Relaxed structures: Hf2ZrAlC4

In Hf2ZrAlC4, every Zr atom was replaced by Ti, Nb or Ta. Each began in the structure of Hf2ZrAlC4, and the atoms and the lattice relaxed within its symmetry.

Hf2ZrAlC4 (Pmmm), relaxed in PBEsol (VASP):
{"group": "Pmmm", "cell": {"a": 3.235, "b": 4.59, "c": 6.398}, "sites": [["Al", "1f", 0.5, 0.5, 0], ["C", "1b", 0.5, 0, 0], ["C", "1d", 0.5, 0, 0.5], ["C", "2r", 0, 0.5, 0.2426], ["Hf", "2q", 0, 0, 0.2441], ["Zr", "1h", 0.5, 0.5, 0.5]]}

Hf2ZrAlC4 (Pmmm), relaxed in optPBE-vdW (VASP):
{"group": "Pmmm", "cell": {"a": 3.271, "b": 4.647, "c": 6.473}, "sites": [["Al", "1f", 0.5, 0.5, 0], ["C", "1b", 0.5, 0, 0], ["C", "1d", 0.5, 0, 0.5], ["C", "2r", 0, 0.5, 0.2421], ["Hf", "2q", 0, 0, 0.2438], ["Zr", "1h", 0.5, 0.5, 0.5]]}

Hf2ZrAlC4 (Pmmm), relaxed in LDA (GPAW):
{"group": "Pmmm", "cell": {"a": 3.216, "b": 4.558, "c": 6.356}, "sites": [["Al", "1f", 0.5, 0.5, 0], ["C", "1b", 0.5, 0, 0], ["C", "1d", 0.5, 0, 0.5], ["C", "2r", 0, 0.5, 0.243], ["Hf", "2q", 0, 0, 0.2442], ["Zr", "1h", 0.5, 0.5, 0.5]]}

Hf2TiAlC4 (Pmmm), relaxed in PBEsol (VASP):
{"group": "Pmmm", "cell": {"a": 3.175, "b": 4.425, "c": 6.377}, "sites": [["Al", "1f", 0.5, 0.5, 0], ["C", "1b", 0.5, 0, 0], ["C", "1d", 0.5, 0, 0.5], ["C", "2r", 0, 0.5, 0.2596], ["Hf", "2q", 0, 0, 0.2481], ["Ti", "1h", 0.5, 0.5, 0.5]]}

Hf2TiAlC4 (Pmmm), relaxed in optPBE-vdW (VASP):
{"group": "Pmmm", "cell": {"a": 3.214, "b": 4.482, "c": 6.448}, "sites": [["Al", "1f", 0.5, 0.5, 0], ["C", "1b", 0.5, 0, 0], ["C", "1d", 0.5, 0, 0.5], ["C", "2r", 0, 0.5, 0.2583], ["Hf", "2q", 0, 0, 0.248], ["Ti", "1h", 0.5, 0.5, 0.5]]}

Hf2NbAlC4 (Pmmm), relaxed in PBEsol (VASP):
{"group": "Pmmm", "cell": {"a": 3.195, "b": 4.461, "c": 6.39}, "sites": [["Al", "1f", 0.5, 0.5, 0], ["C", "1b", 0.5, 0, 0], ["C", "1d", 0.5, 0, 0.5], ["C", "2r", 0, 0.5, 0.2548], ["Hf", "2q", 0, 0, 0.2462], ["Nb", "1h", 0.5, 0.5, 0.5]]}

Hf2NbAlC4 (Pmmm), relaxed in optPBE-vdW (VASP):
{"group": "Pmmm", "cell": {"a": 3.231, "b": 4.511, "c": 6.464}, "sites": [["Al", "1f", 0.5, 0.5, 0], ["C", "1b", 0.5, 0, 0], ["C", "1d", 0.5, 0, 0.5], ["C", "2r", 0, 0.5, 0.2543], ["Hf", "2q", 0, 0, 0.2458], ["Nb", "1h", 0.5, 0.5, 0.5]]}

Hf2NbAlC4 (Pmmm), relaxed in LDA (GPAW):
{"group": "Pmmm", "cell": {"a": 3.176, "b": 4.434, "c": 6.349}, "sites": [["Al", "1f", 0.5, 0.5, 0], ["C", "1b", 0.5, 0, 0], ["C", "1d", 0.5, 0, 0.5], ["C", "2r", 0, 0.5, 0.2551], ["Hf", "2q", 0, 0, 0.2463], ["Nb", "1h", 0.5, 0.5, 0.5]]}

Hf2TaAlC4 (Pmmm), relaxed in PBEsol (VASP):
{"group": "Pmmm", "cell": {"a": 3.192, "b": 4.458, "c": 6.395}, "sites": [["Al", "1f", 0.5, 0.5, 0], ["C", "1b", 0.5, 0, 0], ["C", "1d", 0.5, 0, 0.5], ["C", "2r", 0, 0.5, 0.256], ["Hf", "2q", 0, 0, 0.2459], ["Ta", "1h", 0.5, 0.5, 0.5]]}

Hf2TaAlC4 (Pmmm), relaxed in optPBE-vdW (VASP):
{"group": "Pmmm", "cell": {"a": 3.228, "b": 4.507, "c": 6.469}, "sites": [["Al", "1f", 0.5, 0.5, 0], ["C", "1b", 0.5, 0, 0], ["C", "1d", 0.5, 0, 0.5], ["C", "2r", 0, 0.5, 0.2558], ["Hf", "2q", 0, 0, 0.2455], ["Ta", "1h", 0.5, 0.5, 0.5]]}

Hf2TaAlC4 (Pmmm), relaxed in LDA (GPAW):
{"group": "Pmmm", "cell": {"a": 3.173, "b": 4.431, "c": 6.355}, "sites": [["Al", "1f", 0.5, 0.5, 0], ["C", "1b", 0.5, 0, 0], ["C", "1d", 0.5, 0, 0.5], ["C", "2r", 0, 0.5, 0.2563], ["Hf", "2q", 0, 0, 0.246], ["Ta", "1h", 0.5, 0.5, 0.5]]}

Hf2NbAlC4 (Pmmm), held on the lattice of Hf2ZrAlC4, relaxed in PBEsol (VASP):
{"group": "Pmmm", "cell": {"a": 3.235, "b": 4.59, "c": 6.398}, "sites": [["Al", "1f", 0.5, 0.5, 0], ["C", "1b", 0.5, 0, 0], ["C", "1d", 0.5, 0, 0.5], ["C", "2r", 0, 0.5, 0.2551], ["Hf", "2q", 0, 0, 0.2466], ["Nb", "1h", 0.5, 0.5, 0.5]]}

Hf2NbAlC4 (Pmmm), held on the lattice of Hf2ZrAlC4, relaxed in optPBE-vdW (VASP):
{"group": "Pmmm", "cell": {"a": 3.27, "b": 4.647, "c": 6.473}, "sites": [["Al", "1f", 0.5, 0.5, 0], ["C", "1b", 0.5, 0, 0], ["C", "1d", 0.5, 0, 0.5], ["C", "2r", 0, 0.5, 0.2545], ["Hf", "2q", 0, 0, 0.2463], ["Nb", "1h", 0.5, 0.5, 0.5]]}

Hf2NbAlC4 (Pmmm), held on the lattice of Hf2ZrAlC4, relaxed in LDA (GPAW):
{"group": "Pmmm", "cell": {"a": 3.216, "b": 4.558, "c": 6.355}, "sites": [["Al", "1f", 0.5, 0.5, 0], ["C", "1b", 0.5, 0, 0], ["C", "1d", 0.5, 0, 0.5], ["C", "2r", 0, 0.5, 0.2554], ["Hf", "2q", 0, 0, 0.2467], ["Nb", "1h", 0.5, 0.5, 0.5]]}
